Monoclinic Mg2HgZnSe2S2 from first principles

Mg2HgZnSe2S2 was built from Mg2HgZnSe4 (I-42m) by replacing 50% of the Se by S in an ordered pattern.

Method
Structure relaxed by PBEsol in the program VASP. Relaxed separately: the hybrid HSE06 (VASP) and the machine-learned potential PET-OMat-S.

Computing times, on virtual CPUs of a shared AMD EPYC server
Method | k-points | One run
PBEsol (VASP) | 6×6×6 | not given
r2SCAN (GPAW) | 6×6×6 | 10 min on 8 CPUs
SCAN+rVV10 (VASP) | 6×6×6 | not given
HSEsol (VASP) | 3×3×3 | not given
HSE06 (VASP) | 3×3×3 | not given
PET-OMat-S | n/a | under 1 s on 1 CPU
One run is the wall time to compute the 8-atom cell from scratch, at fixed geometry with those k-points, plus any analysis of its bands, orbitals and charges, which differs between methods. Semilocal runs correct the energies, forces and stresses of HSEsol (VASP) and HSE06 (VASP) for a coarse k-mesh, and a single run's time leaves them out.

Spin-orbit coupling is left out of the properties listed below, though the crystal holds Hg. The formation energy's elemental references include the S8 molecule. The HSE06 k-mesh is coarse, which can put its gap about 0.05 eV off.

Structure
The crystal is monoclinic (C2). Its primitive cell in extended XYZ format, in Å:
8
Lattice="-2.8792 2.9031 5.6833 2.9192 -2.9031 5.7035 2.8792 2.9031 -5.6833" pbc="T T T"
Mg 2.803 0.022 2.858
Mg 0.116 2.925 2.846
Zn 2.899 2.808 0.01
S 1.375 -1.357 4.286
S 1.545 1.546 1.418
Se -1.331 1.353 4.254
Se 1.371 1.353 7.133
Hg 0 0.059 0

Properties
Property | PBEsol | HSE06 | PET-OMat-S
Band gap (eV) | 1.36 | 2.42 | n/a
Formation energy (eV/atom) | −0.878 | −1.023 | −0.887
Volume per atom (Å³) | 23.96 | 24.37 | 24.99
Bulk modulus (GPa) | 57 | n/a | 51
Harmonic-mean electron mass (m_e) | 0.146 | 0.184 | n/a
Harmonic-mean hole mass (m_e) | 0.42 | 0.44 | n/a

In PBEsol the gap is direct; the valence edge is mainly Se p and S p.

Stability
At 0 K, PBEsol finds no imaginary vibration at the zone centre. Its PBEsol energy of mixing from Mg2HgZnSe4 and Mg2HgZnS4 in the I-42m structure is +3 meV/atom.